Relaxed structures: SrHfN2

In SrHfN2, every Hf atom was replaced by Ti or Zr. Each began in the structure of SrHfN2, and the atoms and the lattice relaxed within its symmetry.

SrHfN2 (R-3m), relaxed in r2SCAN (VASP):
{"group": "R-3m", "cell": {"a": 3.336, "c": 17.711}, "sites": [["Hf", "3b", 0, 0, 0.5], ["N", "6c", 0, 0, 0.2324], ["Sr", "3a", 0, 0, 0]]}

SrHfN2 (R-3m), relaxed in LDA (ABINIT):
{"group": "R-3m", "cell": {"a": 3.28, "c": 17.421}, "sites": [["Hf", "3b", 0, 0, 0.5], ["N", "6c", 0, 0, 0.2328], ["Sr", "3a", 0, 0, 0]]}

SrHfN2 (R-3m), relaxed in MS2 (VASP):
{"group": "R-3m", "cell": {"a": 3.328, "c": 17.666}, "sites": [["Hf", "3b", 0, 0, 0.5], ["N", "6c", 0, 0, 0.2326], ["Sr", "3a", 0, 0, 0]]}

SrTiN2 (R-3m), unstable to distortion according to a learned potential, relaxed in r2SCAN (VASP):
{"group": "R-3m", "cell": {"a": 3.2, "c": 17.331}, "sites": [["N", "6c", 0, 0, 0.2302], ["Sr", "3a", 0, 0, 0], ["Ti", "3b", 0, 0, 0.5]]}

SrTiN2 (R-3m), unstable to distortion according to a learned potential, relaxed in LDA (ABINIT):
{"group": "R-3m", "cell": {"a": 3.138, "c": 17.066}, "sites": [["N", "6c", 0, 0, 0.2304], ["Sr", "3a", 0, 0, 0], ["Ti", "3b", 0, 0, 0.5]]}

SrTiN2 (R-3m), unstable to distortion according to a learned potential, relaxed in MS2 (VASP):
{"group": "R-3m", "cell": {"a": 3.199, "c": 17.31}, "sites": [["N", "6c", 0, 0, 0.2303], ["Sr", "3a", 0, 0, 0], ["Ti", "3b", 0, 0, 0.5]]}

SrZrN2 (R-3m), relaxed in MS2 (VASP):
{"group": "R-3m", "cell": {"a": 3.37, "c": 17.734}, "sites": [["N", "6c", 0, 0, 0.2335], ["Sr", "3a", 0, 0, 0], ["Zr", "3b", 0, 0, 0.5]]}

SrTiN2 (R-3m), held on the lattice of SrHfN2, relaxed in r2SCAN (VASP):
{"group": "R-3m", "cell": {"a": 3.336, "c": 17.711}, "sites": [["N", "6c", 0, 0, 0.2294], ["Sr", "3a", 0, 0, 0], ["Ti", "3b", 0, 0, 0.5]]}

SrTiN2 (R-3m), held on the lattice of SrHfN2, relaxed in LDA (ABINIT):
{"group": "R-3m", "cell": {"a": 3.28, "c": 17.421}, "sites": [["N", "6c", 0, 0, 0.2294], ["Sr", "3a", 0, 0, 0], ["Ti", "3b", 0, 0, 0.5]]}

SrTiN2 (R-3m), held on the lattice of SrHfN2, relaxed in MS2 (VASP):
{"group": "R-3m", "cell": {"a": 3.328, "c": 17.665}, "sites": [["N", "6c", 0, 0, 0.2295], ["Sr", "3a", 0, 0, 0], ["Ti", "3b", 0, 0, 0.5]]}
